Relaxed structures: Ru2O5

In Ru2O5, one O atom in 20 (site 2 of 3) was replaced by F, P or S. All runs used one cell of 28 atoms, in which the atoms and the lattice relaxed.

Ru2O5 (C2/c), relaxed in r2SCAN:
{"group": "C2/c", "cell": {"a": 12.189, "b": 4.675, "c": 5.262, "beta": 102.23}, "sites": [["O", "4e", 0, 0.4165, 0.25], ["O", "8f", 0.1003, 0.0634, 0.9646], ["O", "8f", 0.2017, 0.42, 0.6297], ["Ru", "8f", 0.1405, 0.2441, 0.2792]]}

Ru2O5 (C2/c), relaxed in PBEsol:
{"group": "C2/c", "cell": {"a": 12.136, "b": 4.667, "c": 5.244, "beta": 102.03}, "sites": [["O", "4e", 0, 0.4178, 0.25], ["O", "8f", 0.1, 0.0636, 0.965], ["O", "8f", 0.2017, 0.4196, 0.6299], ["Ru", "8f", 0.1408, 0.2444, 0.2804]]}

Ru2O5 (C2/c), relaxed in r2SCAN+D3(BJ):
{"group": "C2/c", "cell": {"a": 12.16, "b": 4.662, "c": 5.245, "beta": 102.25}, "sites": [["O", "4e", 0, 0.4184, 0.25], ["O", "8f", 0.0998, 0.0645, 0.9628], ["O", "8f", 0.2017, 0.4192, 0.6301], ["Ru", "8f", 0.1403, 0.2445, 0.2785]]}

F substituting for O (site 2 of 3) in Ru2O5 (C2/c), 1 in 20, relaxed in r2SCAN:
28
Lattice="6.1036 -2.3543 -0.0481 -1.1238 4.7163 5.163 -1.1129 -4.6724 5.1258" pbc="T T T"
Ru 4.141 -1.209 1.11
O 0.75 -0.311 2.367
O 4.274 -2.049 2.727
O 1.759 -2.731 3.225
O 1.753 1.986 3.212
Ru 3.601 -3.489 3.696
Ru 3.571 1.224 3.688
O 5.256 0.42 3.824
O -0.822 -1.919 3.888
Ru 0.892 -1.205 3.961
O 2.686 -5.077 4.43
O 2.635 -0.356 4.465
F 0.059 0.412 4.827
O 0.179 -4.367 4.907
O 3.67 -2.645 5.318
O 3.699 2.053 5.317
O 1.178 -1.925 5.787
O 1.195 2.743 5.814
Ru 3.025 -1.162 6.256
O -1.388 -2.731 6.406
O 4.696 -0.401 6.399
Ru 0.286 -3.542 6.54
Ru 0.301 1.209 6.65
O 2.127 -4.293 7.012
O 2.119 0.414 7.033
O -0.391 -0.26 7.509
O 3.155 -2.002 7.882
Ru -0.269 -1.133 9.12

F substituting for O (site 2 of 3) in Ru2O5 (C2/c), 1 in 20, relaxed in PBEsol:
28
Lattice="6.0782 -2.3513 -0.0374 -1.1108 4.7087 5.1447 -1.0997 -4.6676 5.1101" pbc="T T T"
Ru 4.123 -1.205 1.107
O 0.745 -0.312 2.363
O 4.264 -2.044 2.727
O 1.755 -2.73 3.221
O 1.75 1.979 3.208
Ru 3.588 -3.486 3.682
Ru 3.56 1.218 3.677
O 5.239 0.414 3.822
O -0.813 -1.92 3.876
Ru 0.897 -1.203 3.958
O 2.683 -5.074 4.419
O 2.632 -0.358 4.454
F 0.068 0.411 4.817
O 0.185 -4.361 4.894
O 3.659 -2.648 5.308
O 3.693 2.047 5.307
O 1.182 -1.921 5.777
O 1.199 2.743 5.801
Ru 3.019 -1.165 6.238
O -1.371 -2.724 6.384
O -1.386 1.948 6.422
Ru 0.299 -3.536 6.53
Ru 0.314 1.205 6.634
O 2.13 -4.286 6.994
O 2.126 0.415 7.01
O -0.379 -0.267 7.487
O 3.157 -2 7.866
Ru -0.25 -1.132 9.101

F substituting for O (site 2 of 3) in Ru2O5 (C2/c), 1 in 20, relaxed in r2SCAN+D3(BJ):
28
Lattice="6.0902 -2.349 -0.0486 -1.1226 4.7038 5.145 -1.1107 -4.6613 5.1093" pbc="T T T"
Ru 4.132 -1.204 1.109
O 0.743 -0.316 2.35
O 4.267 -2.039 2.728
O 1.754 -2.728 3.216
O 1.748 1.975 3.203
Ru 3.593 -3.482 3.687
Ru 3.563 1.217 3.678
O 5.243 0.41 3.81
O -0.821 -1.922 3.876
Ru 0.888 -1.203 3.945
O 2.681 -5.069 4.412
O 2.629 -0.359 4.448
F 0.054 0.415 4.801
O 0.176 -4.352 4.881
O 3.665 -2.645 5.309
O 3.693 2.042 5.308
O 1.174 -1.917 5.771
O 1.191 2.74 5.795
Ru 3.018 -1.159 6.239
O -1.385 -2.717 6.385
O 4.685 -0.394 6.377
Ru 0.285 -3.532 6.515
Ru 0.299 1.206 6.623
O 2.122 -4.279 6.986
O 2.114 0.416 7.006
O -0.395 -0.267 7.473
O 3.149 -1.993 7.865
Ru -0.27 -1.133 9.085

P substituting for O (site 2 of 3) in Ru2O5 (C2/c), 1 in 20, relaxed in r2SCAN:
28
Lattice="6.124 -2.2489 -0.0515 -1.0726 4.6573 5.4539 -1.1242 -4.4716 5.2766" pbc="T T T"
Ru 4.286 -1.179 1.042
O 3.273 0.271 1.983
O 0.773 -0.221 2.542
O 4.421 -2.045 2.634
O 1.888 -2.475 3.434
Ru 3.592 -3.336 3.655
Ru 3.586 1.192 3.798
O -0.828 -1.847 4
Ru 0.804 -1.001 4.209
O -0.706 2.205 4.258
O 2.666 -4.774 4.598
O 2.529 -0.121 4.796
P -0.514 0.801 5.018
O 0.138 -4.25 5.144
O 4.17 -2.091 5.255
O 3.855 2.108 5.407
O 1.241 -1.822 5.996
O 1.331 2.656 6.112
O -1.337 -2.529 6.546
Ru 3.007 -0.929 6.556
Ru 0.358 -3.398 6.757
O 4.636 -0.041 6.934
Ru 0.186 1.333 7.115
O 2.019 0.425 7.454
O 3.249 -2.013 8.002
O -0.414 -0.089 8.058
O 0.767 -2.462 8.624
Ru -0.114 -1.006 9.63

P substituting for O (site 2 of 3) in Ru2O5 (C2/c), 1 in 20, relaxed in PBEsol:
28
Lattice="6.0946 -2.2464 -0.0557 -1.0764 4.6387 5.4253 -1.1225 -4.4668 5.2612" pbc="T T T"
Ru 4.254 -1.178 1.036
O 3.252 0.267 1.979
O 0.752 -0.235 2.522
O 4.407 -2.033 2.638
O 1.86 -2.479 3.428
Ru 3.567 -3.333 3.642
Ru 3.571 1.176 3.778
O -0.836 -1.851 3.987
Ru 0.797 -1.002 4.193
O -0.719 2.223 4.231
O 2.648 -4.768 4.58
O 2.514 -0.129 4.77
P -0.511 0.793 4.988
O 0.13 -4.249 5.13
O 4.13 -2.105 5.232
O 3.833 2.092 5.379
O 1.236 -1.822 5.971
O 1.321 2.644 6.083
O -1.331 -2.526 6.525
Ru 2.987 -0.944 6.517
Ru 0.345 -3.39 6.744
O 4.614 -0.066 6.887
Ru 0.197 1.32 7.077
O 2.005 0.413 7.412
O 3.236 -2.022 7.969
O -0.431 -0.107 8.017
O 0.749 -2.474 8.587
Ru -0.132 -1.011 9.588

P substituting for O (site 2 of 3) in Ru2O5 (C2/c), 1 in 20, relaxed in r2SCAN+D3(BJ):
28
Lattice="6.109 -2.2403 -0.0502 -1.0696 4.6379 5.4394 -1.1216 -4.4579 5.2667" pbc="T T T"
Ru 4.277 -1.173 1.041
O 3.263 0.269 1.981
O 0.764 -0.224 2.534
O 4.414 -2.039 2.632
O 1.882 -2.469 3.429
Ru 3.586 -3.327 3.651
Ru 3.584 1.183 3.789
O -0.826 -1.857 3.993
Ru 0.801 -1 4.201
O -0.707 2.195 4.242
O 2.658 -4.759 4.589
O 2.524 -0.122 4.786
P -0.512 0.793 5.005
O 0.131 -4.236 5.132
O 4.159 -2.091 5.248
O 3.855 2.098 5.396
O 1.239 -1.817 5.985
O 1.331 2.644 6.097
O -1.334 -2.508 6.536
Ru 3.001 -0.927 6.541
Ru 0.353 -3.385 6.746
O 4.625 -0.034 6.916
Ru 0.185 1.328 7.096
O 2.011 0.421 7.438
O 3.248 -2.006 7.987
O -0.421 -0.094 8.034
O 0.767 -2.458 8.604
Ru -0.118 -1.006 9.606

S substituting for O (site 2 of 3) in Ru2O5 (C2/c), 1 in 20, relaxed in r2SCAN:
28
Lattice="6.0611 -2.358 -0.0171 -1.0619 4.7973 5.3326 -1.0633 -4.6388 5.1907" pbc="T T T"
Ru 4.165 -1.19 1.124
O 3.264 0.352 1.994
O 0.79 -0.3 2.469
O 4.357 -2.129 2.7
O 1.891 -2.698 3.346
O 1.734 2.049 3.353
Ru 3.633 -3.545 3.63
O -0.76 -2.062 3.814
Ru 3.561 1.3 3.805
O -0.805 2.829 4.05
Ru 0.867 -1.188 4.066
O 2.703 -5.013 4.532
O 2.639 -0.247 4.645
S -0.347 0.413 5.025
O 0.227 -4.352 5.084
O 4.191 -2.445 5.297
O 3.723 2.172 5.419
O 1.3 -1.951 5.883
O 1.247 2.821 6.017
Ru 3.032 -1.014 6.416
O -1.292 -2.665 6.52
Ru 0.392 -3.506 6.702
O 4.646 -0.142 6.71
Ru 0.283 1.346 6.876
O 2.078 0.438 7.244
O -0.391 -0.096 7.832
O 3.167 -1.979 7.955
Ru -0.191 -0.997 9.402

S substituting for O (site 2 of 3) in Ru2O5 (C2/c), 1 in 20, relaxed in PBEsol:
28
Lattice="6.039 -2.3579 -0.0121 -1.0578 4.7865 5.2931 -1.0556 -4.6395 5.163" pbc="T T T"
Ru 4.144 -1.193 1.12
O 3.25 0.352 1.983
O 0.778 -0.308 2.444
O 4.352 -2.119 2.703
O 1.885 -2.703 3.336
O 1.723 2.031 3.337
Ru 3.617 -3.544 3.619
O -0.762 -2.047 3.805
Ru 3.546 1.285 3.778
Ru 0.873 -1.19 4.049
O -0.803 2.821 4.027
O 2.695 -5.021 4.508
O 2.628 -0.258 4.61
O 0.227 -4.344 5.047
S -0.344 0.442 4.954
O 4.161 -2.455 5.271
O 3.711 2.155 5.393
O 1.296 -1.949 5.855
O 1.246 2.819 5.982
Ru 3.024 -1.031 6.371
O -1.283 -2.668 6.484
Ru 0.39 -3.506 6.671
O 4.641 -0.169 6.666
Ru 0.295 1.331 6.83
O 2.081 0.431 7.193
O -0.381 -0.119 7.769
O 3.168 -1.988 7.916
Ru -0.182 -1.008 9.346

S substituting for O (site 2 of 3) in Ru2O5 (C2/c), 1 in 20, relaxed in r2SCAN+D3(BJ):
28
Lattice="6.048 -2.3525 -0.0141 -1.0581 4.7829 5.3157 -1.0581 -4.627 5.1764" pbc="T T T"
Ru 4.157 -1.185 1.125
O 3.257 0.355 1.988
O 0.784 -0.303 2.457
O 4.353 -2.119 2.702
O 1.887 -2.695 3.341
O 1.731 2.039 3.345
Ru 3.627 -3.538 3.624
O -0.758 -2.064 3.804
Ru 3.557 1.293 3.796
O -0.803 2.812 4.036
Ru 0.866 -1.187 4.054
O 2.699 -5.005 4.519
O 2.636 -0.251 4.629
S -0.344 0.412 5.008
O 0.224 -4.339 5.065
O 4.184 -2.443 5.289
O 3.722 2.162 5.411
O 1.3 -1.945 5.869
O 1.248 2.815 6.002
Ru 3.03 -1.013 6.399
O -1.286 -2.648 6.503
Ru 0.392 -3.495 6.682
O 4.64 -0.137 6.692
Ru 0.285 1.342 6.855
O 2.076 0.438 7.222
O -0.391 -0.104 7.802
O 3.169 -1.971 7.939
Ru -0.188 -0.999 9.373
